Crystal record: LiBiO2 (I41/amd)

This crystal was derived from LiLuO2 (I41/amd) by replacing Lu by Bi.

The geometry is from PBEsol (VASP, 520 eV cutoff) under symmetry constraints. Single-point runs followed with the hybrid HSE06@PBE (GPAW). Values from the machine-learned potential SevenNet-0+D3(BJ) and MS2 (GPAW) follow a separate relaxation.

Computing times, on virtual CPUs of a shared server
Method | k-points | One run
PBEsol (VASP) | 7×7×7 | not given
MS2 (GPAW) | 7×7×7 | 3.2 min on 6 CPUs
HSE06@PBE (GPAW) | 4×4×4 | 3.9 min on 4 CPUs
SevenNet-0+D3(BJ) | n/a | under 1 s on 1 CPU
One run is the wall time to compute the 8-atom cell from scratch, at fixed geometry with those k-points, plus any analysis of its bands, orbitals and charges, which differs between methods.

A machine-learned potential finds that this structure, once disturbed, distorts and gains at least 101 meV per atom. Spin-orbit coupling is left out of the properties listed below, though the crystal holds Bi.

The crystal is tetragonal (I41/amd). Its primitive cell in extended XYZ format, in Å:
8
Lattice="0 -4.7007 0 -4.7007 0 0 2.3504 -2.3504 -4.8027" pbc="T T T"
Li 0 -2.35 -2.401
Li -2.35 -2.35 0
O 0 -4.701 -2.416
O -2.35 -2.35 -2.387
O 0 -2.35 -0.014
O 0 -2.35 -4.789
Bi 0 0 0
Bi -2.35 -4.701 -2.401

Li has 6 O at 2.35 to 2.39 Å; Bi has 6 O at 2.35 to 2.42 Å.

At 0 K, PBEsol finds it unstable, with imaginary vibration at the zone centre (down to 184i cm⁻¹).

Method | Band gap (eV) | Formation energy (eV/atom) | Volume per atom (Å³) | Highest TO phonon at Γ (cm⁻¹)
PBEsol | 0.37 | −1.449 | 13.27 | 328
HSE06@PBE | 1.08 | n/a | n/a | n/a
SevenNet-0+D3(BJ) | n/a | −1.508 | 13.03 | 317
MS2 | 0.28 | −1.347 | 13.22 | n/a

In PBEsol the gap is direct; the valence edge is mainly O p and Bi s; the conduction edge is mainly Bi p.